Relaxed structures: Pt2Al3

In Pt2Al3, one Al atom in 18 (6-fold site) was replaced by Sc, Zr or Hf. All runs used one cell of 30 atoms, in which the atoms and the lattice relaxed.

Sc substituting for Al (6-fold site) in Pt2Al3 (P-3m1), 1 in 18, relaxed in r2SCAN:
{"group": "P-31m", "cell": {"a": 7.348, "c": 10.398}, "sites": [["Al", "1b", 0, 0, 0.5], ["Al", "2c", "1/3", "2/3", 0], ["Al", "2d", "1/3", "2/3", 0.5], ["Al", "6k", 0, 0.3309, 0.8217], ["Al", "6k", 0, 0.3339, 0.3251], ["Pt", "6k", 0, "1/3", 0.5824], ["Pt", "6k", 0, 0.3421, 0.0849], ["Sc", "1a", 0, 0, 0]]}

Sc substituting for Al (6-fold site) in Pt2Al3 (P-3m1), 1 in 18, relaxed in PBEsol:
{"group": "P-31m", "cell": {"a": 7.333, "c": 10.382}, "sites": [["Al", "1b", 0, 0, 0.5], ["Al", "2c", "1/3", "2/3", 0], ["Al", "2d", "1/3", "2/3", 0.5], ["Al", "6k", 0, 0.33, 0.1783], ["Al", "6k", 0, 0.3343, 0.6752], ["Pt", "6k", 0, 0.3332, 0.4183], ["Pt", "6k", 0, 0.3418, 0.916], ["Sc", "1a", 0, 0, 0]]}

Sc substituting for Al (6-fold site) in Pt2Al3 (P-3m1), 1 in 18, relaxed in HSE06:
{"group": "P-31m", "cell": {"a": 7.346, "c": 10.38}, "sites": [["Al", "1b", 0, 0, 0.5], ["Al", "2c", "1/3", "2/3", 0], ["Al", "2d", "1/3", "2/3", 0.5], ["Al", "6k", 0, 0.3302, 0.179], ["Al", "6k", 0, 0.334, 0.6755], ["Pt", "6k", 0, 0.3334, 0.4189], ["Pt", "6k", 0, 0.3424, 0.9165], ["Sc", "1a", 0, 0, 0]]}

Zr substituting for Al (6-fold site) in Pt2Al3 (P-3m1), 1 in 18, relaxed in r2SCAN:
{"group": "P-31m", "cell": {"a": 7.376, "c": 10.392}, "sites": [["Al", "1b", 0, 0, 0.5], ["Al", "2c", "1/3", "2/3", 0], ["Al", "2d", "1/3", "2/3", 0.5], ["Al", "6k", 0, 0.3335, 0.1796], ["Al", "6k", 0, 0.3341, 0.6742], ["Pt", "6k", 0, 0.333, 0.418], ["Pt", "6k", 0, 0.3424, 0.9147], ["Zr", "1a", 0, 0, 0]]}

Zr substituting for Al (6-fold site) in Pt2Al3 (P-3m1), 1 in 18, relaxed in PBEsol:
{"group": "P-31m", "cell": {"a": 7.361, "c": 10.376}, "sites": [["Al", "1b", 0, 0, 0.5], ["Al", "2c", "1/3", "2/3", 0], ["Al", "2d", "1/3", "2/3", 0.5], ["Al", "6k", 0, 0.3324, 0.1796], ["Al", "6k", 0, 0.3346, 0.6745], ["Pt", "6k", 0, 0.3329, 0.4187], ["Pt", "6k", 0, 0.3423, 0.9155], ["Zr", "1a", 0, 0, 0]]}

Zr substituting for Al (6-fold site) in Pt2Al3 (P-3m1), 1 in 18, relaxed in HSE06:
{"group": "P-31m", "cell": {"a": 7.375, "c": 10.366}, "sites": [["Al", "1b", 0, 0, 0.5], ["Al", "2c", "1/3", "2/3", 0], ["Al", "2d", "1/3", "2/3", 0.5], ["Al", "6k", 0, 0.333, 0.1801], ["Al", "6k", 0, 0.3341, 0.675], ["Pt", "6k", 0, 0.333, 0.4194], ["Pt", "6k", 0, 0.3423, 0.9164], ["Zr", "1a", 0, 0, 0]]}

Hf substituting for Al (6-fold site) in Pt2Al3 (P-3m1), 1 in 18, relaxed in r2SCAN:
{"group": "P-31m", "cell": {"a": 7.368, "c": 10.39}, "sites": [["Al", "1b", 0, 0, 0.5], ["Al", "2c", "1/3", "2/3", 0], ["Al", "2d", "1/3", "2/3", 0.5], ["Al", "6k", 0, 0.3327, 0.1793], ["Al", "6k", 0, 0.3342, 0.6743], ["Hf", "1a", 0, 0, 0], ["Pt", "6k", 0, 0.333, 0.4179], ["Pt", "6k", 0, 0.3414, 0.9151]]}

Hf substituting for Al (6-fold site) in Pt2Al3 (P-3m1), 1 in 18, relaxed in PBEsol:
{"group": "P-31m", "cell": {"a": 7.354, "c": 10.376}, "sites": [["Al", "1b", 0, 0, 0.5], ["Al", "2c", "1/3", "2/3", 0], ["Al", "2d", "1/3", "2/3", 0.5], ["Al", "6k", 0, 0.3319, 0.1794], ["Al", "6k", 0, 0.3345, 0.6747], ["Hf", "1a", 0, 0, 0], ["Pt", "6k", 0, 0.3329, 0.4186], ["Pt", "6k", 0, 0.3414, 0.9158]]}

Hf substituting for Al (6-fold site) in Pt2Al3 (P-3m1), 1 in 18, relaxed in HSE06:
{"group": "P-31m", "cell": {"a": 7.369, "c": 10.366}, "sites": [["Al", "1b", 0, 0, 0.5], ["Al", "2c", "1/3", "2/3", 0], ["Al", "2d", "1/3", "2/3", 0.5], ["Al", "6k", 0, 0.3324, 0.18], ["Al", "6k", 0, 0.3341, 0.675], ["Hf", "1a", 0, 0, 0], ["Pt", "6k", 0, 0.3331, 0.4193], ["Pt", "6k", 0, 0.3418, 0.9167]]}
